YHfNi4Ga2 (P-6m2)

YHfNi4Ga2 was built from YScNi4Ga2 (P-6m2) by replacing Sc by Hf.

r2SCAN: meta-GGA DFT, gave the structure
HSE06: hybrid DFT, relaxed for itself
PBEsol: plane-wave DFT, relaxed for itself

Computing times, on virtual CPUs of a shared AMD EPYC server
Method | k-points | One run
r2SCAN | 10×10×4 | 81 s on 1 CPU
PBEsol | 10×10×4 | 72 s on 1 CPU
r2SCAN+rVV10 | 10×10×4 | 58 s on 1 CPU
HSE06 | 8×8×3 | 1.9 min on 4 CPUs
HISS+SOC | 8×8×3 | 3.2 min on 16 CPUs
One run is the wall time to compute the 8-atom cell from scratch, at fixed geometry with those k-points, plus any analysis of its bands, orbitals and charges, which differs between methods.

The properties listed below are for a state with no moment on Ni. The resistivity is only the part that phonons cause in a perfect, ordered crystal, by the Boltzmann equation with harmonic phonons and no thermal expansion. In tests, half of 74 compounds measured 1.1 to 2 times r2SCAN's value, or 1.2 to 2.1 times PBEsol's, in part from their defects. A quarter measured more, carbides often several times as much, and a few about a third less than was computed. Spin-orbit coupling is left out, and can matter with Hf: in tests with Ta, W, Re, Ir and Pt, leaving it out put the resistivity 4 to 36% low. The mean over directions is the inverse of the mean conductivity, and is near a polycrystal's value. HSE06 tends to make a metal's bands too wide and its moments too large, so a GGA is often nearer to measurement.

The crystal is hexagonal (P-6m2). Its primitive cell in fractional coordinates:
a, b, c = 4.074, 4.074, 8.423 Å; α, β, γ = 90°, 90°, 120°
Hf 0.3333 0.6667 0.5
Ni 0 0 0.3444
Ni 0 0 0.6556
Ni 0.3333 0.6667 0.1926
Ni 0.3333 0.6667 0.8074
Ga 0.6667 0.3333 0.2613
Ga 0.6667 0.3333 0.7387
Y 0 0 0

At 0 K, r2SCAN finds no imaginary vibration in a supercell of 256 atoms.

Property | r2SCAN | HSE06 | PBEsol
Formation energy (eV/atom) | −0.571 | −0.596 | −0.587
Volume per atom (Å³) | 15.13 | 15.18 | 14.86
Resistivity from phonons at 300 K (mean over directions), in μΩ cm | 23.4 | n/a | 22.0
Bulk modulus (GPa) | n/a | n/a | 135

It has no band gap in r2SCAN. It has none in HSE06 or HISS+SOC either.